Relaxed structures: Ca4AsBiO

In Ca4AsBiO, every As atom was replaced by P or Sb. Each began in the structure of Ca4AsBiO, and the atoms and the lattice relaxed within its symmetry.

Ca4SbBiO (I4mm), relaxed in PBE:
{"group": "I4mm", "cell": {"a": 4.723, "c": 16.659}, "sites": [["Bi", "2a", 0, 0, 0.1408], ["Ca", "2a", 0, 0, 0.3403], ["Ca", "2a", 0, 0, 0.6732], ["Ca", "4b", 0, 0.5, 0.498], ["O", "2a", 0, 0, 0.488], ["Sb", "2a", 0, 0, 0.8617]]}

Ca4PBiO (I4mm), held on the lattice of Ca4AsBiO, relaxed in PBE:
{"group": "I4mm", "cell": {"a": 4.638, "c": 16.458}, "sites": [["Bi", "2a", 0, 0, 0.1408], ["Ca", "2a", 0, 0, 0.3377], ["Ca", "2a", 0, 0, 0.6926], ["Ca", "4b", 0, 0.5, 0.4917], ["O", "2a", 0, 0, 0.4766], ["P", "2a", 0, 0, 0.8689]]}
